Relaxed structures: ZnSnO3

The amount of Na in ZnSnO3 was varied, by putting it in place of one Sn atom in cells of 40 and 20 atoms. In each cell the atoms and the lattice relaxed.

ZnSnO3 (R3c), relaxed in HISS:
{"group": "R3c", "cell": {"a": 5.229, "c": 13.946}, "sites": [["O", "18b", 0.0368, 0.354, 0.288], ["Sn", "6a", 0, 0, 0.2168], ["Zn", "6a", 0, 0, 0.4975]]}

Na substituting for Sn in ZnSnO3 (R3c), 12.5% Na, spin-polarized, relaxed in r2SCAN:
{"group": "R3", "cell": {"a": 10.532, "c": 14.098}, "sites": [["Na", "3a", 0, 0, 0.7696], ["O", "9b", 0.0011, 0.351, 0.3863], ["O", "9b", 0.0127, 0.1795, 0.2153], ["O", "9b", 0.0159, 0.6816, 0.211], ["O", "9b", 0.021, 0.8157, 0.715], ["O", "9b", 0.1553, 0.1451, 0.3807], ["O", "9b", 0.1571, 0.0067, 0.8881], ["O", "9b", 0.1639, 0.4825, 0.2163], ["O", "9b", 0.1681, 0.6726, 0.7099], ["Sn", "3a", 0, 0, 0.2813], ["Sn", "9b", 0.001, 0.5018, 0.2822], ["Sn", "9b", 0.0032, 0.4997, 0.7833], ["Zn", "3a", 0, 0, 0.497], ["Zn", "3a", 0, 0, 0.9749], ["Zn", "9b", 0.003, 0.5022, 0.001], ["Zn", "9b", 0.0132, 0.5062, 0.4949]]}

Na substituting for Sn in ZnSnO3 (R3c), 12.5% Na, spin-polarized, relaxed in PBEsol:
{"group": "R3", "cell": {"a": 10.547, "c": 14.087}, "sites": [["Na", "3a", 0, 0, 0.7685], ["O", "9b", 0.0008, 0.6512, 0.8784], ["O", "9b", 0.0027, 0.3514, 0.3868], ["O", "9b", 0.0126, 0.181, 0.2161], ["O", "9b", 0.0211, 0.815, 0.7151], ["O", "9b", 0.1535, 0.1457, 0.3814], ["O", "9b", 0.1565, 0.0056, 0.8881], ["O", "9b", 0.166, 0.4827, 0.217], ["O", "9b", 0.1697, 0.6744, 0.7109], ["Sn", "3a", 0, 0, 0.2805], ["Sn", "9b", 0.001, 0.5016, 0.2814], ["Sn", "9b", 0.0033, 0.5002, 0.7823], ["Zn", "3a", 0, 0, 0.4961], ["Zn", "3a", 0, 0, 0.9754], ["Zn", "9b", 0.0023, 0.5024, 0.9995], ["Zn", "9b", 0.0128, 0.5057, 0.4943]]}

Na substituting for Sn in ZnSnO3 (R3c), 12.5% Na, spin-polarized, relaxed in HISS:
{"group": "R3", "cell": {"a": 10.525, "c": 14.117}, "sites": [["Na", "3a", 0, 0, 0.7853], ["O", "9b", 0.0035, 0.1602, 0.8894], ["O", "9b", 0.0037, 0.6766, 0.5335], ["O", "9b", 0.0059, 0.8254, 0.6972], ["O", "9b", 0.0228, 0.3418, 0.7208], ["O", "9b", 0.0276, 0.1817, 0.218], ["O", "9b", 0.1563, 0.1451, 0.3792], ["O", "9b", 0.1591, 0.6814, 0.7144], ["O", "9b", 0.1618, 0.4809, 0.2166], ["Sn", "3a", 0, 0, 0.2851], ["Sn", "9b", 0.0021, 0.5059, 0.784], ["Sn", "9b", 0.1699, 0.3418, 0.6125], ["Zn", "3a", 0, 0, 0.5043], ["Zn", "3a", 0, 0, 0.9826], ["Zn", "9b", 0.0137, 0.4944, 0.0026], ["Zn", "9b", 0.1597, 0.3363, 0.8373]]}

Na substituting for Sn in ZnSnO3 (R3c), 25% Na, spin-polarized, relaxed in r2SCAN:
20
Lattice="-5.2521 0 0 2.626 -4.5485 0 2.626 -1.5162 9.4728" pbc="T T T"
O -3.398 -2.919 0.737
O -1.025 -1.483 0.737
O -3.456 -0.146 0.737
Sn 0 -3.032 1.577
Zn -2.626 -1.516 2.283
O 0.79 -4.386 3.042
O -1.568 -3.04 3.042
O 0.777 -1.671 3.042
Sn 2.626 -4.548 3.949
Zn 0 -3.032 4.611
O -1.169 -4.339 5.421
O 1.716 -3.392 5.421
O -0.547 -1.367 5.421
Na -2.626 -1.516 6.276
Zn 2.626 -4.548 6.987
O 0.851 -4.647 7.929
O -1.824 -2.961 7.929
O 0.973 -1.488 7.929
Sn 0 -3.032 8.782
Zn -2.626 -1.516 9.167

Na substituting for Sn in ZnSnO3 (R3c), 25% Na, spin-polarized, relaxed in PBEsol:
20
Lattice="-5.2646 0 0 2.6323 -4.5593 0 2.6323 -1.5198 9.4462" pbc="T T T"
O -3.392 -2.928 0.742
O -1.033 -1.474 0.742
O -3.472 -0.158 0.742
Sn 0 -3.04 1.562
Zn -2.632 -1.52 2.266
O 0.78 -4.401 3.037
O -1.569 -3.034 3.037
O 0.789 -1.683 3.037
Sn 2.632 -4.559 3.941
Zn 0 -3.04 4.602
O -1.175 -4.338 5.413
O 1.712 -3.408 5.413
O -0.537 -1.373 5.413
Na -2.632 -1.52 6.237
Zn 2.632 -4.559 6.968
O 0.86 -4.667 7.908
O -1.839 -2.97 7.908
O 0.98 -1.481 7.908
Sn 0 -3.04 8.735
Zn -2.632 -1.52 9.142
